Relaxed structures: Hf3Te2Se

Superlattices of Hf3Te2Se and Ti3Te2Se were built with (0001) interfaces. Each has n planes of Hf and then n of Ti, and n was varied. Each stands free: its atoms and lattice relaxed, so the two kinds of layer share one in-plane lattice. The two pure crystals are given unstrained, in the same structure.

Hf3Te2Se (R32), relaxed in PBEsol (VASP):
{"group": "R32", "cell": {"a": 6.276, "c": 11.288}, "sites": [["Hf", "9d", 0, 0.6517, 0], ["Se", "3b", 0, 0, 0.5], ["Te", "6c", 0, 0, 0.161]]}

Hf3Ti3Te4Se2 (R32), 1 + 1 superlattice, relaxed in PBEsol (VASP):
{"group": "R32", "cell": {"a": 6.212, "c": 21.889}, "sites": [["Hf", "9e", 0, 0.3466, 0.5], ["Se", "6c", 0, 0, 0.2529], ["Te", "6c", 0, 0, 0.0769], ["Te", "6c", 0, 0, 0.4153], ["Ti", "9d", 0, 0.349, 0]]}

Hf3Ti3Te4Se2 (R32), 2 + 2 superlattice, relaxed in r2SCAN (VASP):
{"group": "R32", "cell": {"a": 6.31, "c": 43.943}, "sites": [["Hf", "18f", 0.0002, 0.6539, 0.1234], ["Se", "3a", 0, 0, 0], ["Se", "3b", 0, 0, 0.5], ["Se", "6c", 0, 0, 0.2524], ["Te", "6c", 0, 0, 0.0812], ["Te", "6c", 0, 0, 0.1655], ["Te", "6c", 0, 0, 0.3342], ["Te", "6c", 0, 0, 0.4123], ["Ti", "18f", 0.0005, 0.6527, 0.6266]]}

Hf3Ti3Te4Se2 (R32), 2 + 2 superlattice, relaxed in PBEsol (VASP):
{"group": "R32", "cell": {"a": 6.213, "c": 43.767}, "sites": [["Hf", "18f", 0.0003, 0.6529, 0.1233], ["Se", "3a", 0, 0, 0], ["Se", "3b", 0, 0, 0.5], ["Se", "6c", 0, 0, 0.2531], ["Te", "6c", 0, 0, 0.081], ["Te", "6c", 0, 0, 0.1653], ["Te", "6c", 0, 0, 0.3345], ["Te", "6c", 0, 0, 0.4117], ["Ti", "18f", 0.0001, 0.6514, 0.3733]]}
